Relaxed structures: Hf2TaGe6

In Hf2TaGe6, every Hf atom was replaced by V or Zr. Each began in the structure of Hf2TaGe6, and the atoms and the lattice relaxed within its symmetry.

Hf2TaGe6 (C222), relaxed in PBEsol:
{"group": "C222", "cell": {"a": 5.001, "b": 8.705, "c": 6.899}, "sites": [["Ge", "4g", 0, 0.3341, 0], ["Ge", "8l", 0.2456, 0.4187, 0.3298], ["Hf", "4k", 0.25, 0.25, 0.666], ["Ta", "2a", 0, 0, 0]]}

Hf2TaGe6 (C222), relaxed in HSE06:
{"group": "C222", "cell": {"a": 5.033, "b": 8.768, "c": 6.919}, "sites": [["Ge", "4g", 0, 0.3343, 0], ["Ge", "8l", 0.2444, 0.4192, 0.3292], ["Hf", "4k", 0.25, 0.25, 0.6659], ["Ta", "2a", 0, 0, 0]]}

V2TaGe6 (C222), relaxed in PBEsol:
{"group": "C222", "cell": {"a": 4.841, "b": 8.333, "c": 6.606}, "sites": [["Ge", "4g", 0, 0.335, 0], ["Ge", "8l", 0.2454, 0.4142, 0.3393], ["Ta", "2a", 0, 0, 0], ["V", "4k", 0.25, 0.25, 0.6699]]}

V2TaGe6 (C222), relaxed in HSE06:
{"group": "C222", "cell": {"a": 4.849, "b": 8.345, "c": 6.597}, "sites": [["Ge", "4g", 0, 0.3358, 0], ["Ge", "8l", 0.2442, 0.4137, 0.3399], ["Ta", "2a", 0, 0, 0], ["V", "4k", 0.25, 0.25, 0.6704]]}

Zr2TaGe6 (C222), relaxed in PBEsol:
{"group": "C222", "cell": {"a": 5.027, "b": 8.751, "c": 6.936}, "sites": [["Ge", "4g", 0, 0.3342, 0], ["Ge", "8l", 0.2455, 0.4188, 0.3287], ["Ta", "2a", 0, 0, 0], ["Zr", "4k", 0.25, 0.25, 0.6663]]}

Zr2TaGe6 (C222), relaxed in HSE06:
{"group": "C222", "cell": {"a": 5.053, "b": 8.805, "c": 6.947}, "sites": [["Ge", "4g", 0, 0.3343, 0], ["Ge", "8l", 0.2443, 0.4192, 0.3284], ["Ta", "2a", 0, 0, 0], ["Zr", "4k", 0.25, 0.25, 0.6663]]}

V2TaGe6 (C222), held on the lattice of Hf2TaGe6, relaxed in r2SCAN:
{"group": "C222", "cell": {"a": 5.036, "b": 8.775, "c": 6.919}, "sites": [["Ge", "4g", 0, 0.3351, 0], ["Ge", "8l", 0.2469, 0.4136, 0.3385], ["Ta", "2a", 0, 0, 0], ["V", "4k", 0.25, 0.25, 0.6698]]}

V2TaGe6 (C222), held on the lattice of Hf2TaGe6, relaxed in PBEsol:
{"group": "C222", "cell": {"a": 5.001, "b": 8.705, "c": 6.899}, "sites": [["Ge", "4g", 0, 0.3343, 0], ["Ge", "8l", 0.2476, 0.4138, 0.3385], ["Ta", "2a", 0, 0, 0], ["V", "4k", 0.25, 0.25, 0.6692]]}

V2TaGe6 (C222), held on the lattice of Hf2TaGe6, relaxed in HSE06:
{"group": "C222", "cell": {"a": 5.033, "b": 8.768, "c": 6.919}, "sites": [["Ge", "4g", 0, 0.3356, 0], ["Ge", "8l", 0.2463, 0.4126, 0.3394], ["Ta", "2a", 0, 0, 0], ["V", "4k", 0.25, 0.25, 0.6708]]}
